Relaxed structures: BiFeO3

In BiFeO3, one Fe atom in 6 was replaced by Co, Cd or La. All runs used one cell of 30 atoms, in which the atoms and the lattice relaxed.

BiFeO3 (R3c), spin-polarized, relaxed in PBE (VASP):
{"group": "R3c", "cell": {"a": 5.619, "c": 14.012}, "sites": [["Bi", "6a", 0, 0, 0.4993], ["Fe", "6a", 0, 0, 0.2227], ["O", "18b", 0.1011, 0.3494, 0.285]]}

Co substituting for Fe in BiFeO3 (R3c), 1 in 6, spin-polarized, relaxed in PBE (VASP):
30
Lattice="-2.8043 4.8572 0 2.8043 4.8572 0 0 0 -13.9621" pbc="T T T"
O -1.128 2.11 -13.299
O 1.54 2.825 -13.299
O -0.413 4.778 -13.299
Fe 0 6.476 -12.42
Bi 0 3.238 -11.623
O 1.128 5.348 -10.963
O -1.541 6.064 -10.963
O 0.414 8.017 -10.963
Fe 0 0 -10.086
Bi 0 6.476 -9.287
O -0.414 1.541 -8.628
O 1.676 3.728 -8.628
O -1.263 4.445 -8.628
Fe 0 3.238 -7.75
Bi 0 0 -6.951
O 1.133 2.107 -6.299
O -1.546 2.823 -6.299
O 0.413 4.784 -6.299
Fe 0 6.476 -5.424
Bi 0 3.238 -4.605
O -1.115 5.335 -3.983
O 1.545 6.081 -3.983
O -0.431 8.012 -3.983
Co 0 0 -3.112
Bi 0 6.476 -2.319
O 0.41 1.549 -1.669
O -1.668 3.728 -1.669
O 1.258 4.438 -1.669
Fe 0 3.238 -0.791
Bi 0 0 -0.007

Cd substituting for Fe in BiFeO3 (R3c), 1 in 6, spin-polarized, relaxed in PBE (VASP):
30
Lattice="-2.8326 4.9061 0 2.8326 4.9061 0 0 0 -14.2716" pbc="T T T"
Bi 0 0 -14.253
O -1.124 2.118 -13.479
O 1.56 2.874 -13.479
O -0.436 4.82 -13.479
Fe 0 6.542 -12.652
Bi 0 3.271 -11.845
O 1.14 5.408 -11.155
O -1.552 6.121 -11.155
O 0.412 8.096 -11.155
Fe 0 0 -10.32
Bi 0 6.542 -9.52
O -0.403 1.558 -8.834
O 1.685 3.778 -8.834
O -1.281 4.476 -8.834
Fe 0 3.271 -8.022
Bi 0 0 -7.185
O 1.186 2.084 -6.51
O -1.62 2.837 -6.51
O 0.434 4.891 -6.51
Fe 0 6.542 -5.569
Bi 0 3.271 -4.867
O -0.916 5.355 -4.228
O 1.486 6.342 -4.228
O -0.57 7.928 -4.228
Cd 0 0 -3.223
Bi 0 6.542 -2.415
O 0.525 1.608 -1.547
O -1.703 3.648 -1.547
O 1.178 4.557 -1.547
Fe 0 3.271 -0.669

La substituting for Fe in BiFeO3 (R3c), 1 in 6, spin-polarized, relaxed in PBE (VASP):
30
Lattice="-2.8661 4.9643 0 2.8661 4.9643 0 0 0 -14.4763" pbc="T T T"
Bi 0 0 -14.337
O -1.129 2.131 -13.615
O 1.585 2.921 -13.615
O -0.456 4.877 -13.615
Fe 0 6.619 -12.814
Bi 0 3.31 -11.994
O 1.151 5.468 -11.327
O -1.572 6.197 -11.327
O 0.421 8.192 -11.327
Fe 0 0 -10.525
Bi 0 6.619 -9.694
O -0.418 1.587 -9.031
O 1.701 3.809 -9.031
O -1.283 4.533 -9.031
Fe 0 3.31 -8.189
Bi 0 0 -7.439
O 1.181 2.079 -6.7
O -1.656 2.902 -6.7
O 0.475 4.947 -6.7
Fe 0 6.619 -5.758
Bi 0 3.31 -5.114
O -0.791 5.316 -4.163
O 1.523 6.586 -4.163
O -0.733 7.955 -4.163
La 0 0 -3.275
Bi 0 6.619 -2.417
O 0.52 1.615 -1.462
O -1.727 3.707 -1.462
O 1.208 4.607 -1.462
Fe 0 3.31 -0.615
